Relaxed structures: Ba2HfZrO6

A uniaxial stress strained Ba2HfZrO6 along [110]. Positive strain is tensile. The atoms and the rest of the lattice relaxed, so that the only stress is the imposed one.

Ba2HfZrO6 (P4/mmm), -0.5% uniaxial strain along [110], relaxed in PBEsol (VASP):
{"group": "Cmmm", "cell": {"a": 5.859, "b": 5.899, "c": 8.337}, "sites": [["Ba", "4k", 0, 0, 0.2511], ["Hf", "2c", 0, 0.5, 0.5], ["O", "4e", 0.25, 0.25, 0], ["O", "4f", 0.25, 0.25, 0.5], ["O", "4l", 0, 0.5, 0.2518], ["Zr", "2b", 0, 0.5, 0]]}

Ba2HfZrO6 (P4/mmm), -1% uniaxial strain along [110], relaxed in PBEsol (VASP):
{"group": "Cmmm", "cell": {"a": 5.83, "b": 5.91, "c": 8.343}, "sites": [["Ba", "4k", 0, 0, 0.2511], ["Hf", "2c", 0, 0.5, 0.5], ["O", "4e", 0.25, 0.25, 0], ["O", "4f", 0.25, 0.25, 0.5], ["O", "4l", 0, 0.5, 0.2518], ["Zr", "2b", 0, 0.5, 0]]}

Ba2HfZrO6 (P4/mmm), -1.5% uniaxial strain along [110], relaxed in PBEsol (VASP):
{"group": "Cmmm", "cell": {"a": 5.8, "b": 5.921, "c": 8.351}, "sites": [["Ba", "4k", 0, 0, 0.2511], ["Hf", "2c", 0, 0.5, 0.5], ["O", "4e", 0.25, 0.25, 0], ["O", "4f", 0.25, 0.25, 0.5], ["O", "4l", 0, 0.5, 0.2518], ["Zr", "2b", 0, 0.5, 0]]}

Ba2HfZrO6 (P4/mmm), -1.5% uniaxial strain along [110], other dimensions held, relaxed in PBEsol (VASP):
{"group": "Cmmm", "cell": {"a": 5.8, "b": 5.889, "c": 8.33}, "sites": [["Ba", "4k", 0, 0, 0.2511], ["Hf", "2c", 0, 0.5, 0.5], ["O", "4e", 0.25, 0.25, 0], ["O", "4f", 0.25, 0.25, 0.5], ["O", "4l", 0, 0.5, 0.2518], ["Zr", "2b", 0, 0.5, 0]]}
